Relaxed structures: CuAlO2

In CuAlO2, one Al atom in 8 was replaced by Si, Sn or Hg. All runs used one cell of 32 atoms, in which the atoms and the lattice relaxed.

Si substituting for Al in CuAlO2 (P63/mmc), 1 in 8, relaxed in PBE (VASP):
{"group": "P-3m1", "cell": {"a": 5.723, "c": 11.588}, "sites": [["Al", "1b", 0, 0, 0.5], ["Al", "3e", 0, 0.5, 0], ["Al", "3f", 0, 0.5, 0.5], ["Cu", "2d", "1/3", "2/3", 0.7499], ["Cu", "6i", 0.1677, 0.3355, 0.2517], ["O", "2d", "1/3", "2/3", 0.5851], ["O", "2d", "1/3", "2/3", 0.9193], ["O", "6i", 0.158, 0.3161, 0.0826], ["O", "6i", 0.1667, 0.3335, 0.416], ["Si", "1a", 0, 0, 0]]}

Sn substituting for Al in CuAlO2 (P63/mmc), 1 in 8, relaxed in PBE (VASP):
{"group": "P-3m1", "cell": {"a": 5.89, "c": 11.562}, "sites": [["Al", "1b", 0, 0, 0.5], ["Al", "3e", 0, 0.5, 0], ["Al", "3f", 0, 0.5, 0.5], ["Cu", "2d", "1/3", "2/3", 0.7484], ["Cu", "6i", 0.1748, 0.3496, 0.2548], ["O", "2d", "1/3", "2/3", 0.5838], ["O", "2d", "1/3", "2/3", 0.9145], ["O", "6i", 0.1668, 0.3336, 0.4179], ["O", "6i", 0.1793, 0.3585, 0.0887], ["Sn", "1a", 0, 0, 0]]}

Hg substituting for Al in CuAlO2 (P63/mmc), 1 in 8, spin-polarized, relaxed in PBE (VASP):
{"group": "P-3m1", "cell": {"a": 5.942, "c": 11.434}, "sites": [["Al", "1b", 0, 0, 0.5], ["Al", "3e", 0, 0.5, 0], ["Al", "3f", 0, 0.5, 0.5], ["Cu", "2d", "1/3", "2/3", 0.7482], ["Cu", "6i", 0.1776, 0.3552, 0.2533], ["Hg", "1a", 0, 0, 0], ["O", "2d", "1/3", "2/3", 0.5832], ["O", "2d", "1/3", "2/3", 0.9117], ["O", "6i", 0.1666, 0.3332, 0.4175], ["O", "6i", 0.1891, 0.3782, 0.0916]]}
